Relaxed structures: Mo3Ge

In Mo3Ge, one Mo atom in 24 was replaced by Sb, Hf or Au. All runs used one cell of 32 atoms, in which the atoms and the lattice relaxed.

Sb substituting for Mo in Mo3Ge (Pm-3n), 1 in 24, relaxed in r2SCAN:
{"group": "I-4m2", "cell": {"a": 9.93, "c": 9.914}, "sites": [["Ge", "8i", 0, 0.2425, 0.8798], ["Ge", "8i", 0, 0.2514, 0.3757], ["Mo", "2a", 0, 0, 0], ["Mo", "2b", 0, 0, 0.5], ["Mo", "2c", 0, 0.5, 0.25], ["Mo", "4e", 0, 0, 0.2521], ["Mo", "4f", 0, 0.5, 0.0039], ["Mo", "16j", 0.1251, 0.2501, 0.1264], ["Mo", "16j", 0.1261, 0.2466, 0.6238], ["Sb", "2d", 0, 0.5, 0.75]]}

Sb substituting for Mo in Mo3Ge (Pm-3n), 1 in 24, relaxed in PBEsol:
{"group": "I-4m2", "cell": {"a": 9.874, "c": 9.868}, "sites": [["Ge", "8i", 0, 0.2426, 0.8797], ["Ge", "8i", 0, 0.2513, 0.3757], ["Mo", "2a", 0, 0, 0], ["Mo", "2b", 0, 0, 0.5], ["Mo", "2c", 0, 0.5, 0.25], ["Mo", "4e", 0, 0, 0.252], ["Mo", "4f", 0, 0.5, 0.0041], ["Mo", "16j", 0.125, 0.2501, 0.1264], ["Mo", "16j", 0.126, 0.2466, 0.6237], ["Sb", "2d", 0, 0.5, 0.75]]}

Sb substituting for Mo in Mo3Ge (Pm-3n), 1 in 24, relaxed in HSE06:
{"group": "I-4m2", "cell": {"a": 9.884, "c": 9.855}, "sites": [["Ge", "8i", 0, 0.243, 0.8796], ["Ge", "8i", 0, 0.2519, 0.3761], ["Mo", "2a", 0, 0, 0], ["Mo", "2b", 0, 0, 0.5], ["Mo", "2c", 0, 0.5, 0.25], ["Mo", "4e", 0, 0, 0.2521], ["Mo", "4f", 0, 0.5, 0.0036], ["Mo", "16j", 0.1253, 0.25, 0.1264], ["Mo", "16j", 0.1264, 0.2461, 0.624], ["Sb", "2d", 0, 0.5, 0.75]]}

Hf substituting for Mo in Mo3Ge (Pm-3n), 1 in 24, relaxed in r2SCAN:
{"group": "I-4m2", "cell": {"a": 9.895, "c": 9.907}, "sites": [["Ge", "8i", 0, 0.2502, 0.3752], ["Ge", "8i", 0, 0.2513, 0.8738], ["Hf", "2a", 0, 0, 0], ["Mo", "2b", 0, 0, 0.5], ["Mo", "2c", 0, 0.5, 0.25], ["Mo", "2d", 0, 0.5, 0.75], ["Mo", "4e", 0, 0, 0.2544], ["Mo", "4f", 0, 0.5, 0.0007], ["Mo", "16j", 0.1252, 0.2499, 0.6244], ["Mo", "16j", 0.1253, 0.2512, 0.1259]]}

Hf substituting for Mo in Mo3Ge (Pm-3n), 1 in 24, relaxed in PBEsol:
{"group": "I-4m2", "cell": {"a": 9.842, "c": 9.851}, "sites": [["Ge", "8i", 0, 0.2501, 0.3751], ["Ge", "8i", 0, 0.2514, 0.8738], ["Hf", "2a", 0, 0, 0], ["Mo", "2b", 0, 0, 0.5], ["Mo", "2c", 0, 0.5, 0.25], ["Mo", "2d", 0, 0.5, 0.75], ["Mo", "4e", 0, 0, 0.254], ["Mo", "4f", 0, 0.5, 0.0007], ["Mo", "16j", 0.1252, 0.2499, 0.6245], ["Mo", "16j", 0.1253, 0.2513, 0.1258]]}

Hf substituting for Mo in Mo3Ge (Pm-3n), 1 in 24, relaxed in HSE06:
{"group": "I-4m2", "cell": {"a": 9.849, "c": 9.859}, "sites": [["Ge", "8i", 0, 0.2503, 0.3751], ["Ge", "8i", 0, 0.2516, 0.8736], ["Hf", "2a", 0, 0, 0], ["Mo", "2b", 0, 0, 0.5], ["Mo", "2c", 0, 0.5, 0.25], ["Mo", "2d", 0, 0.5, 0.75], ["Mo", "4e", 0, 0, 0.255], ["Mo", "4f", 0, 0.5, 0.0008], ["Mo", "16j", 0.1253, 0.2497, 0.6243], ["Mo", "16j", 0.1254, 0.2513, 0.1259]]}

Au substituting for Mo in Mo3Ge (Pm-3n), 1 in 24, relaxed in r2SCAN:
{"group": "I-4m2", "cell": {"a": 9.871, "c": 9.946}, "sites": [["Au", "2a", 0, 0, 0], ["Ge", "8i", 0, 0.2508, 0.874], ["Ge", "8i", 0, 0.2509, 0.3767], ["Mo", "2b", 0, 0, 0.5], ["Mo", "2c", 0, 0.5, 0.25], ["Mo", "2d", 0, 0.5, 0.75], ["Mo", "4e", 0, 0, 0.2601], ["Mo", "4f", 0, 0.5, 0.0001], ["Mo", "16j", 0.1249, 0.2503, 0.6253], ["Mo", "16j", 0.1258, 0.2519, 0.1268]]}

Au substituting for Mo in Mo3Ge (Pm-3n), 1 in 24, relaxed in PBEsol:
{"group": "I-4m2", "cell": {"a": 9.817, "c": 9.893}, "sites": [["Au", "2a", 0, 0, 0], ["Ge", "8i", 0, 0.2508, 0.8739], ["Ge", "8i", 0, 0.2508, 0.3765], ["Mo", "2b", 0, 0, 0.5], ["Mo", "2c", 0, 0.5, 0.25], ["Mo", "2d", 0, 0.5, 0.75], ["Mo", "4e", 0, 0, 0.2599], ["Mo", "4f", 0, 0.5, 0.0001], ["Mo", "16j", 0.1248, 0.2503, 0.6252], ["Mo", "16j", 0.1256, 0.2517, 0.1268]]}

Au substituting for Mo in Mo3Ge (Pm-3n), 1 in 24, relaxed in HSE06:
{"group": "I-4m2", "cell": {"a": 9.823, "c": 9.896}, "sites": [["Au", "2a", 0, 0, 0], ["Ge", "8i", 0, 0.2504, 0.8745], ["Ge", "8i", 0, 0.2509, 0.3766], ["Mo", "2b", 0, 0, 0.5], ["Mo", "2c", 0, 0.5, 0.25], ["Mo", "2d", 0, 0.5, 0.75], ["Mo", "4e", 0, 0, 0.2607], ["Mo", "4f", 0, 0.5, 0.5], ["Mo", "16j", 0.1248, 0.2501, 0.6256], ["Mo", "16j", 0.1264, 0.252, 0.1267]]}
